Relaxed structures: ZnSnO3

In ZnSnO3, every Zn atom was replaced by Mg or Cd. Each began in the structure of ZnSnO3, and the atoms and the lattice relaxed within its symmetry.

ZnSnO3 (R32), relaxed in PBEsol+D3(BJ) (SIESTA):
{"group": "R32", "cell": {"a": 5.286, "c": 14.1}, "sites": [["O", "9d", 0, 0.704, 0], ["O", "9e", 0, 0.2981, 0.5], ["Sn", "6c", 0, 0, 0.1054], ["Zn", "6c", 0, 0, 0.3859]]}

MgSnO3 (R32), relaxed in PBEsol+D3(BJ) (SIESTA):
{"group": "R32", "cell": {"a": 5.282, "c": 14.138}, "sites": [["Mg", "6c", 0, 0, 0.3914], ["O", "9d", 0, 0.7027, 0], ["O", "9e", 0, 0.2976, 0.5], ["Sn", "6c", 0, 0, 0.1036]]}

CdSnO3 (R32), relaxed in PBEsol+D3(BJ) (SIESTA):
{"group": "R32", "cell": {"a": 5.595, "c": 14.279}, "sites": [["Cd", "6c", 0, 0, 0.3848], ["O", "9d", 0, 0.7273, 0], ["O", "9e", 0, 0.3229, 0.5], ["Sn", "6c", 0, 0, 0.1059]]}

CdSnO3 (R32), held on the lattice of ZnSnO3, relaxed in PBEsol (VASP):
{"group": "R32", "cell": {"a": 5.278, "c": 14.223}, "sites": [["Cd", "6c", 0, 0, 0.3898], ["O", "9d", 0, 0.7245, 0], ["O", "9e", 0, 0.3249, 0.5], ["Sn", "6c", 0, 0, 0.1035]]}

CdSnO3 (R32), held on the lattice of ZnSnO3, relaxed in PBEsol+D3(BJ) (SIESTA):
{"group": "R32", "cell": {"a": 5.286, "c": 14.1}, "sites": [["Cd", "6c", 0, 0, 0.3861], ["O", "9d", 0, 0.7251, 0], ["O", "9e", 0, 0.3146, 0.5], ["Sn", "6c", 0, 0, 0.1058]]}
